Relaxed structures: Co2Ge3O8

In Co2Ge3O8, one Ge atom in 6 (site 2 of 2) was replaced by Al, Sn or Sb. All runs used one cell of 26 atoms, in which the atoms and the lattice relaxed.

Co2Ge3O8 (C2/m), spin-polarized, relaxed in r2SCAN:
{"group": "C2/m", "cell": {"a": 9.757, "b": 5.73, "c": 4.905, "beta": 99.88}, "sites": [["Co", "4i", 0.2054, 0.5, 0.0763], ["Ge", "2a", 0, 0, 0], ["Ge", "4h", 0, 0.2576, 0.5], ["O", "4i", 0.0993, 0, 0.3601], ["O", "4i", 0.1041, 0.5, 0.3887], ["O", "8j", 0.114, 0.2251, 0.8595]]}

Co2Ge3O8 (C2/m), spin-polarized, relaxed in PBEsol:
{"group": "C2/m", "cell": {"a": 9.654, "b": 5.731, "c": 4.924, "beta": 99.02}, "sites": [["Co", "4i", 0.2049, 0.5, 0.0703], ["Ge", "2a", 0, 0, 0], ["Ge", "4h", 0, 0.2569, 0.5], ["O", "4i", 0.1011, 0, 0.3573], ["O", "4i", 0.1048, 0.5, 0.3813], ["O", "8j", 0.1165, 0.2261, 0.8578]]}

Co2Ge3O8 (C2/m), spin-polarized, relaxed in HISS:
{"group": "C2/m", "cell": {"a": 9.823, "b": 5.691, "c": 4.867, "beta": 100.89}, "sites": [["Co", "4i", 0.2067, 0.5, 0.0845], ["Ge", "2a", 0, 0, 0], ["Ge", "4h", 0, 0.2581, 0.5], ["O", "4i", 0.0968, 0, 0.3638], ["O", "4i", 0.1026, 0.5, 0.3938], ["O", "8j", 0.112, 0.2242, 0.8622]]}

Al substituting for Ge (site 2 of 2) in Co2Ge3O8 (C2/m), 1 in 6, spin-polarized, relaxed in r2SCAN:
26
Lattice="0 -5.6966 0 -3.9945 2.8483 -4.8535 5.6852 2.8483 -4.8056" pbc="T T T"
O 2.341 0.007 -7.925
O 2.369 2.853 -7.796
Ge 1.268 1.467 -7.244
Ge 1.268 4.243 -7.244
O 0.167 2.853 -6.692
O 0.195 0.007 -6.564
O -2.746 -1.571 -5.506
O 2.093 -1.28 -5.51
O 2.099 1.3 -5.502
O -2.752 1.548 -5.513
Co 3.786 0.017 -5.242
Co -1.084 2.836 -5.213
Ge 0.841 0.016 -4.801
Co -2.065 -0.012 -4.47
Co 2.745 -2.831 -4.393
O -0.397 -1.3 -4.171
O -0.403 1.277 -4.177
O 4.431 -1.548 -4.134
O 4.438 1.569 -4.126
O 1.499 -0.02 -3.094
O 1.519 -2.852 -2.975
Al 0.423 -4.25 -2.415
Ge 0.423 -1.473 -2.415
O -0.674 -2.852 -1.854
O -0.654 -0.02 -1.736
Ge 0.004 0.016 -0.028

Al substituting for Ge (site 2 of 2) in Co2Ge3O8 (C2/m), 1 in 6, spin-polarized, relaxed in PBEsol:
26
Lattice="0 -5.6968 0 -3.9866 2.8484 -4.8976 5.6225 2.8484 -4.8069" pbc="T T T"
O 2.309 0.007 -7.966
O 2.331 2.852 -7.855
Ge 1.227 1.463 -7.278
Ge 1.227 4.247 -7.278
O 0.123 2.852 -6.702
O 0.145 0.007 -6.591
O -2.726 -1.564 -5.556
O -2.738 1.543 -5.561
O 2.069 -1.286 -5.535
O 2.078 1.306 -5.527
Co 3.73 0.015 -5.237
Co -1.101 2.839 -5.228
Ge 0.816 0.016 -4.825
Co -2.067 -0.009 -4.522
Co 2.711 -2.833 -4.422
O -0.431 -1.306 -4.189
O -0.442 1.284 -4.194
O 4.363 -1.542 -4.132
O 4.371 1.563 -4.124
O 1.487 -0.014 -3.112
O 1.501 -2.859 -3.01
Al 0.409 -4.256 -2.426
Ge 0.409 -1.468 -2.426
O -0.683 -2.859 -1.842
O -0.669 -0.014 -1.74
Ge 0.002 0.016 -0.027

Sn substituting for Ge (site 2 of 2) in Co2Ge3O8 (C2/m), 1 in 6, spin-polarized, relaxed in r2SCAN:
26
Lattice="0 -5.8389 0 -4.0377 2.9194 -4.948 5.6735 2.9194 -4.8401" pbc="T T T"
Ge 1.642 5.8 -9.75
O 2.301 -0.036 -8.018
O 2.323 2.899 -7.887
Ge 1.227 1.482 -7.341
Ge 1.227 4.31 -7.341
O 0.131 2.899 -6.796
O 0.153 -0.036 -6.665
O 2.056 -1.325 -5.611
O 2.034 1.296 -5.589
O -2.815 1.619 -5.641
O -2.774 -1.638 -5.517
Co -1.097 2.943 -5.268
Co 3.738 0.003 -5.154
Ge 0.812 -0.039 -4.932
Co 2.754 -2.916 -4.58
Co -2.123 0.023 -4.574
O -0.446 1.281 -4.325
O -0.405 -1.301 -4.202
O 4.458 -1.624 -4.145
O 4.435 1.595 -4.123
O 1.526 -0.047 -3.198
O 1.572 -2.773 -3.016
Sn 0.409 -4.301 -2.447
Ge 0.409 -1.453 -2.447
O -0.754 -2.773 -1.878
O -0.708 -0.047 -1.696

Sn substituting for Ge (site 2 of 2) in Co2Ge3O8 (C2/m), 1 in 6, spin-polarized, relaxed in PBEsol:
26
Lattice="0 -5.8363 0 -4.0166 2.9182 -4.9893 5.6019 2.9182 -4.8462" pbc="T T T"
Ge 1.59 5.797 -9.799
O 2.269 -0.035 -8.061
O 2.284 2.898 -7.952
Ge 1.189 1.476 -7.377
Ge 1.189 4.312 -7.377
O 0.094 2.898 -6.801
O 0.109 -0.035 -6.692
O -2.785 1.612 -5.687
O -2.742 -1.631 -5.56
O 2.04 -1.331 -5.637
O 2.018 1.303 -5.613
Co -1.105 2.943 -5.285
Co 3.677 0.003 -5.151
Ge 0.788 -0.039 -4.954
Co 2.717 -2.915 -4.613
Co -2.119 0.024 -4.622
O -0.482 1.288 -4.347
O 4.377 -1.615 -4.151
O -0.439 -1.306 -4.22
O 4.355 1.588 -4.127
O 1.521 -0.047 -3.218
O 1.56 -2.775 -3.059
Sn 0.396 -4.302 -2.459
Ge 0.396 -1.451 -2.459
O -0.767 -2.775 -1.859
O -0.728 -0.047 -1.7

Sn substituting for Ge (site 2 of 2) in Co2Ge3O8 (C2/m), 1 in 6, spin-polarized, relaxed in HISS:
26
Lattice="0 -5.799 0 -4.0369 2.8995 -4.8758 5.7381 2.8995 -4.823" pbc="T T T"
Ge 1.708 5.761 -9.66
O 2.332 -0.032 -7.936
O 2.364 2.88 -7.798
Ge 1.276 1.475 -7.274
Ge 1.276 4.28 -7.274
O 0.188 2.88 -6.75
O 0.219 -0.032 -6.613
O 2.077 -1.308 -5.558
O -2.825 1.609 -5.555
O 2.056 1.283 -5.534
O -2.782 -1.635 -5.44
Co 3.791 0.009 -5.154
Co -1.079 2.915 -5.238
Ge 0.843 -0.038 -4.888
Co 2.798 -2.89 -4.518
Co -2.107 0.016 -4.487
O -0.404 1.265 -4.285
O -0.362 -1.29 -4.17
O 4.533 -1.616 -4.138
O 4.511 1.591 -4.114
O 1.522 -0.047 -3.161
O 1.578 -2.757 -2.972
Sn 0.425 -4.271 -2.425
Ge 0.425 -1.445 -2.425
O -0.727 -2.757 -1.877
O -0.671 -0.047 -1.689

Sb substituting for Ge (site 2 of 2) in Co2Ge3O8 (C2/m), 1 in 6, spin-polarized, relaxed in r2SCAN:
26
Lattice="0 -5.8244 0 -4.0693 2.9122 -4.9731 5.6701 2.9122 -4.8261" pbc="T T T"
Ge 1.605 5.778 -9.739
O 2.295 -0.034 -8.026
O 2.317 2.889 -7.87
Ge 1.201 1.481 -7.349
Ge 1.201 4.288 -7.349
O 0.084 2.889 -6.829
O 0.106 -0.034 -6.673
O -2.852 1.627 -5.688
O -2.816 -1.607 -5.608
O 2.003 -1.334 -5.609
O 1.982 1.288 -5.597
Co -1.109 2.949 -5.264
Co 3.678 -0.014 -5.081
Ge 0.796 -0.047 -4.96
Co 2.792 -2.926 -4.645
Co -2.16 0.037 -4.609
O -0.452 1.305 -4.264
O -0.417 -1.286 -4.185
O 4.488 -1.625 -4.129
O 4.468 1.578 -4.117
O 1.506 -0.009 -3.183
O 1.556 -2.81 -3.005
Sb 0.4 -4.286 -2.45
Ge 0.4 -1.456 -2.45
O -0.755 -2.81 -1.895
O -0.705 -0.009 -1.717

Sb substituting for Ge (site 2 of 2) in Co2Ge3O8 (C2/m), 1 in 6, spin-polarized, relaxed in PBEsol:
26
Lattice="0 -5.8256 0 -4.0403 2.9128 -5.0209 5.5771 2.9128 -4.8294" pbc="T T T"
Ge 1.539 5.779 -9.794
O 2.245 -0.032 -8.075
O 2.265 2.891 -7.944
Ge 1.153 1.48 -7.388
Ge 1.153 4.293 -7.388
O 0.04 2.891 -6.831
O 0.06 -0.032 -6.7
O -2.782 -1.603 -5.652
O -2.819 1.617 -5.737
O 1.988 -1.338 -5.64
O 1.967 1.297 -5.623
Co -1.127 2.944 -5.274
Co 3.618 -0.01 -5.077
Ge 0.766 -0.047 -4.981
Co 2.728 -2.923 -4.677
Co -2.145 0.031 -4.672
O -0.49 1.31 -4.294
O -0.453 -1.295 -4.209
O 4.378 -1.616 -4.132
O 4.357 1.575 -4.114
O 1.504 -0.016 -3.207
O 1.55 -2.807 -3.051
Sb 0.384 -4.288 -2.463
Ge 0.384 -1.454 -2.463
O -0.782 -2.807 -1.874
O -0.735 -0.016 -1.718
